Magnetic moments of ErCo4In6 (I-42m)

The starting structure is that of CeRu4Sn6 (I-42m), with Ce replaced by Er, Ru replaced by Co, and Sn replaced by In.

VASP relaxed the atoms and the lattice in PBE, with PBE PAW potentials (Co, In_d, Er_3), a 520 eV cutoff, Gaussian smearing of 0.1 eV and 6×6×6 k-points along the computed cell's own vectors. The spins are collinear and spin–orbit coupling is left out, so no moment has an orbital part. An atom's moment is the part within a sphere round it, so the atoms' moments needn't add up to the cell's. In a test, such moments on V to Ni lay typically 0.2 to 0.4 μB from measured ordered moments. In a test, a search of spin orders like the one below ended with antiparallel spins for three in four known antiferromagnets, and with parallel ones for seven in eight ferromagnets.

Computing times, on virtual CPUs of a shared server
Method | k-points | Work | Runs | Total CPU time
PBE (VASP) | 6×6×6 | 1 cell of 11 atoms, relaxed | 6 | 7.1 h
A total includes any relaxation, mostly from another method's geometry, and further runs for band edges, spin states, other properties or references, whose cells and meshes can differ.

The 4f electrons of Er are frozen in the core, as in Er³⁺, so no computed moment includes theirs. By Hund's rules the free ion has 9 μB, from spin and orbit together, and a crystal's field can lower that. The PBE formation energy is against the pure elements, each relaxed by the same method, and has no fitted corrections. In a test on known compounds, such values lay typically 0.05 eV per atom from measured enthalpies, and over 0.18 in one case of ten. It doesn't show whether the crystal is stable against other compounds.

The crystal is tetragonal, I-42m (No. 121), with a = 6.698 Å, c = 9.631 Å. These and the sites are of the conventional cell, and the computed one has 11 atoms.

Element | Site | Position | Spin moment in PBE, without the 4f electrons of Er (μB)
Co | 8i | 0.3445, 0.3445, 0.0620 | 1.01
In | 4c | 0, 1/2, 0 | −0.02
In | 8i | 0.1837, 0.1837, 0.2815 | −0.02
Er | 2a | 0, 0, 0 | −0.03

Property | Method and value
Net spin moment of the 11-atom cell, without the 4f electrons of Er | PBE gives 3.87 μB
Formation energy | PBE gives −0.068 eV/atom
Volume | PBE gives 19.64 Å³ per atom

In PBE the state given has parallel spins, and no gap or one of under 0.1 eV. Its spins started with sizes of 2.5 μB on Co. The crystal was first relaxed from a start with parallel spins, and two other patterns of signs were then tried at that geometry. The first state is the one given. The nearest other had antiparallel spins that cancel, and lay 1 meV per atom of Co above it. So small a difference leaves the true order open. The relaxation kept the symmetry of the atoms and their starting spins. Any distortions of under 0.02 Å were then averaged out.